Relaxed structures: CO

Hydrostatic pressure was applied to CO. The atoms and the lattice relaxed at each pressure.

CO (P213), relaxed in vdW-DF2 (VASP):
{"group": "P2_13", "cell": {"a": 5.482}, "sites": [["C", "4a", 0.2137, 0.7137, 0.7863], ["O", "4a", 0.1661, 0.1661, 0.1661]]}

CO (P213), at 0.5 GPa, relaxed in HSE06+D3 (VASP):
{"group": "P2_13", "cell": {"a": 5.423}, "sites": [["C", "4a", 0.2124, 0.7124, 0.7876], ["O", "4a", 0.1672, 0.1672, 0.1672]]}

CO (P213), at 0.5 GPa, relaxed in rev-vdW-DF2 (VASP):
{"group": "P2_13", "cell": {"a": 5.341}, "sites": [["C", "4a", 0.2108, 0.7108, 0.7892], ["O", "4a", 0.1658, 0.1658, 0.1658]]}

CO (P213), at 0.5 GPa, relaxed in r2SCAN+D3(BJ) (VASP):
{"group": "P2_13", "cell": {"a": 5.264}, "sites": [["C", "4a", 0.2106, 0.7106, 0.7894], ["O", "4a", 0.1649, 0.1649, 0.1649]]}

CO (P213), at 0.5 GPa, relaxed in vdW-DF2 (VASP):
{"group": "P2_13", "cell": {"a": 5.35}, "sites": [["C", "4a", 0.2121, 0.7121, 0.7879], ["O", "4a", 0.1648, 0.1648, 0.1648]]}

CO (P213), at 1 GPa, relaxed in HSE06+D3 (VASP):
{"group": "P2_13", "cell": {"a": 5.304}, "sites": [["C", "4a", 0.2109, 0.7109, 0.7891], ["O", "4a", 0.166, 0.166, 0.166]]}

CO (P213), at 1 GPa, relaxed in rev-vdW-DF2 (VASP):
{"group": "P2_13", "cell": {"a": 5.228}, "sites": [["C", "4a", 0.2096, 0.7096, 0.7904], ["O", "4a", 0.1644, 0.1644, 0.1644]]}

CO (P213), at 1 GPa, relaxed in r2SCAN+D3(BJ) (VASP):
{"group": "P2_13", "cell": {"a": 5.166}, "sites": [["C", "4a", 0.2096, 0.7096, 0.7904], ["O", "4a", 0.1636, 0.1636, 0.1636]]}

CO (P213), at 1 GPa, relaxed in vdW-DF2 (VASP):
{"group": "P2_13", "cell": {"a": 5.257}, "sites": [["C", "4a", 0.2107, 0.7107, 0.7893], ["O", "4a", 0.164, 0.164, 0.164]]}

CO (P213), at 1.5 GPa, relaxed in HSE06+D3 (VASP):
{"group": "P2_13", "cell": {"a": 5.216}, "sites": [["C", "4a", 0.2099, 0.7099, 0.7901], ["O", "4a", 0.165, 0.165, 0.165]]}

CO (P213), at 1.5 GPa, relaxed in rev-vdW-DF2 (VASP):
{"group": "P2_13", "cell": {"a": 5.144}, "sites": [["C", "4a", 0.2087, 0.7087, 0.7913], ["O", "4a", 0.1632, 0.1632, 0.1632]]}

CO (P213), at 1.5 GPa, relaxed in r2SCAN+D3(BJ) (VASP):
{"group": "P2_13", "cell": {"a": 5.096}, "sites": [["C", "4a", 0.2092, 0.7092, 0.7908], ["O", "4a", 0.1623, 0.1623, 0.1623]]}

CO (P213), at 1.5 GPa, relaxed in vdW-DF2 (VASP):
{"group": "P2_13", "cell": {"a": 5.186}, "sites": [["C", "4a", 0.2099, 0.7099, 0.7901], ["O", "4a", 0.1632, 0.1632, 0.1632]]}

CO (P213), at 2 GPa, relaxed in HSE06+D3 (VASP):
{"group": "P2_13", "cell": {"a": 5.146}, "sites": [["C", "4a", 0.2092, 0.7092, 0.7908], ["O", "4a", 0.164, 0.164, 0.164]]}

CO (P213), at 2 GPa, relaxed in rev-vdW-DF2 (VASP):
{"group": "P2_13", "cell": {"a": 5.079}, "sites": [["C", "4a", 0.208, 0.708, 0.792], ["O", "4a", 0.1623, 0.1623, 0.1623]]}

CO (P213), at 2 GPa, relaxed in r2SCAN+D3(BJ) (VASP):
{"group": "P2_13", "cell": {"a": 5.036}, "sites": [["C", "4a", 0.2083, 0.7083, 0.7917], ["O", "4a", 0.1617, 0.1617, 0.1617]]}

CO (P213), at 2 GPa, relaxed in vdW-DF2 (VASP):
{"group": "P2_13", "cell": {"a": 5.127}, "sites": [["C", "4a", 0.2091, 0.7091, 0.7909], ["O", "4a", 0.1625, 0.1625, 0.1625]]}
